Relaxed structures: Ba3W2O9

Shear strain was applied to Ba3W2O9 between [1-100] and [0001]. The strain is the decrease of the right angle between them, in hundredths of a radian. Only the atoms relaxed in the strained cells.

Ba3W2O9 (R-3c), relaxed in LDA (VASP):
{"group": "R-3c", "cell": {"a": 10.023, "c": 13.694}, "sites": [["Ba", "18e", 0, 0.3305, 0.25], ["O", "18e", 0, 0.1466, 0.75], ["O", "36f", 0.002, 0.1648, 0.4129], ["W", "12c", 0, 0, 0.1438]]}

Ba3W2O9 (R-3c), +0.75% shear strain between [1-100] and [0001], relaxed in LDA (VASP):
{"group": "C2/c", "cell": {"a": 10.85, "b": 10.025, "c": 7.346, "beta": 95.77}, "sites": [["Ba", "4e", 0, 0.4197, 0.25], ["Ba", "8f", 0.1647, 0.0849, 0.0815], ["O", "4e", 0, 0.1033, 0.75], ["O", "8f", 0.0727, 0.3233, 0.8971], ["O", "8f", 0.0819, 0.1667, 0.4238], ["O", "8f", 0.162, 0.4138, 0.5851], ["O", "8f", 0.2448, 0.1695, 0.7524], ["W", "8f", 0.1063, 0.25, 0.6442]]}

Ba3W2O9 (R-3c), +1.5% shear strain between [1-100] and [0001], relaxed in LDA (VASP):
{"group": "C2/c", "cell": {"a": 10.887, "b": 10.025, "c": 7.319, "beta": 95.63}, "sites": [["Ba", "4e", 0, 0.4199, 0.25], ["Ba", "8f", 0.1641, 0.085, 0.0823], ["O", "4e", 0, 0.1033, 0.75], ["O", "8f", 0.0721, 0.3233, 0.8977], ["O", "8f", 0.0822, 0.1667, 0.4233], ["O", "8f", 0.1621, 0.4138, 0.585], ["O", "8f", 0.2442, 0.1695, 0.7529], ["W", "8f", 0.1064, 0.2501, 0.6445]]}

Ba3W2O9 (R-3c), +2.25% shear strain between [1-100] and [0001], relaxed in LDA (VASP):
{"group": "C2/c", "cell": {"a": 10.923, "b": 10.025, "c": 7.292, "beta": 95.49}, "sites": [["Ba", "4e", 0, 0.42, 0.25], ["Ba", "8f", 0.1635, 0.0851, 0.0832], ["O", "4e", 0, 0.1032, 0.75], ["O", "8f", 0.0715, 0.3233, 0.8982], ["O", "8f", 0.0826, 0.1668, 0.4229], ["O", "8f", 0.1622, 0.4138, 0.5848], ["O", "8f", 0.2437, 0.1696, 0.7535], ["W", "8f", 0.1066, 0.2502, 0.6449]]}
